Relaxed structures: MnNi2

A uniaxial stress strained MnNi2 along [100]. Positive strain is tensile. Indices refer to the conventional cell of the ordered crystal (P21/m). On the hexagonal axes of the simpler crystal in which Mn and Ni aren't told apart, [100] is of the type <11-20>. The atoms and the rest of the lattice relaxed, so that the only stress is the imposed one.

MnNi2 (P21/m), -3% uniaxial strain along [100], spin-polarized, relaxed in PBEsol:
{"group": "P2_1/m", "cell": {"a": 2.406, "b": 4.048, "c": 6.638, "beta": 100.41}, "sites": [["Mn", "2e", 0.1155, 0.75, 0.2251], ["Ni", "2e", 0.2139, 0.25, 0.4435], ["Ni", "2e", 0.4476, 0.75, 0.8915]]}

MnNi2 (P21/m), -3% uniaxial strain along [100], spin-polarized, relaxed in r2SCAN:
{"group": "P2_1/m", "cell": {"a": 2.48, "b": 4.126, "c": 6.693, "beta": 100.53}, "sites": [["Mn", "2e", 0.1045, 0.75, 0.2214], ["Ni", "2e", 0.2337, 0.25, 0.4465], ["Ni", "2e", 0.4413, 0.75, 0.8867]]}

MnNi2 (P21/m), -1.5% uniaxial strain along [100], spin-polarized, relaxed in PBEsol:
{"group": "P2_1/m", "cell": {"a": 2.443, "b": 4.041, "c": 6.605, "beta": 100.61}, "sites": [["Mn", "2e", 0.1144, 0.25, 0.2236], ["Ni", "2e", 0.215, 0.75, 0.4454], ["Ni", "2e", 0.4471, 0.25, 0.89]]}

MnNi2 (P21/m), -1.5% uniaxial strain along [100], spin-polarized, relaxed in r2SCAN:
{"group": "P2_1/m", "cell": {"a": 5.037, "b": 4.117, "c": 6.662, "beta": 100.99}, "sites": [["Mn", "2e", 0.1925, 0.25, 0.7811], ["Mn", "2e", 0.3076, 0.75, 0.2196], ["Ni", "2e", 0.0278, 0.25, 0.1153], ["Ni", "2e", 0.1426, 0.75, 0.5513], ["Ni", "2e", 0.3572, 0.25, 0.4493], ["Ni", "2e", 0.4722, 0.75, 0.8846]]}

MnNi2 (P21/m), +1.5% uniaxial strain along [100], spin-polarized, relaxed in PBEsol:
{"group": "P2_1/m", "cell": {"a": 2.518, "b": 4.023, "c": 6.539, "beta": 101.01}, "sites": [["Mn", "2e", 0.1124, 0.75, 0.2205], ["Ni", "2e", 0.2174, 0.25, 0.4495], ["Ni", "2e", 0.446, 0.75, 0.8869]]}

MnNi2 (P21/m), +1.5% uniaxial strain along [100], spin-polarized, relaxed in r2SCAN (doubtful):
{"group": "P2_1/m", "cell": {"a": 5.191, "b": 4.097, "c": 6.586, "beta": 101.36}, "sites": [["Mn", "2e", 0.1948, 0.25, 0.7866], ["Mn", "2e", 0.3058, 0.75, 0.216], ["Ni", "2e", 0.029, 0.25, 0.1196], ["Ni", "2e", 0.1401, 0.75, 0.5464], ["Ni", "2e", 0.3588, 0.25, 0.4551], ["Ni", "2e", 0.4714, 0.75, 0.8802]]}

MnNi2 (P21/m), +3% uniaxial strain along [100], spin-polarized, relaxed in PBEsol:
{"group": "P2_1/m", "cell": {"a": 2.555, "b": 4.015, "c": 6.505, "beta": 101.23}, "sites": [["Mn", "2e", 0.1112, 0.75, 0.2188], ["Ni", "2e", 0.2187, 0.25, 0.4517], ["Ni", "2e", 0.4455, 0.75, 0.8853]]}

MnNi2 (P21/m), +3% uniaxial strain along [100], spin-polarized, relaxed in r2SCAN (doubtful):
{"group": "P2_1/m", "cell": {"a": 5.268, "b": 4.086, "c": 6.543, "beta": 101.57}, "sites": [["Mn", "2e", 0.1956, 0.25, 0.789], ["Mn", "2e", 0.305, 0.75, 0.2137], ["Ni", "2e", 0.0295, 0.25, 0.1221], ["Ni", "2e", 0.1389, 0.75, 0.5435], ["Ni", "2e", 0.3597, 0.25, 0.4579], ["Ni", "2e", 0.4708, 0.75, 0.8777]]}

MnNi2 (P21/m), +3% uniaxial strain along [100], other dimensions held, spin-polarized, relaxed in PBEsol:
{"group": "P2_1/m", "cell": {"a": 2.555, "b": 4.032, "c": 6.58, "beta": 101.12}, "sites": [["Mn", "2e", 0.112, 0.75, 0.2196], ["Ni", "2e", 0.2179, 0.25, 0.4508], ["Ni", "2e", 0.4457, 0.75, 0.8859]]}

MnNi2 (P21/m), +3% uniaxial strain along [100], other dimensions held, spin-polarized, relaxed in r2SCAN (doubtful):
{"group": "P2_1/m", "cell": {"a": 5.268, "b": 4.108, "c": 6.635, "beta": 101.49}, "sites": [["Mn", "2e", 0.1951, 0.25, 0.7882], ["Mn", "2e", 0.3058, 0.75, 0.2155], ["Ni", "2e", 0.0293, 0.25, 0.1205], ["Ni", "2e", 0.1396, 0.75, 0.5454], ["Ni", "2e", 0.3587, 0.25, 0.4564], ["Ni", "2e", 0.4711, 0.75, 0.8793]]}
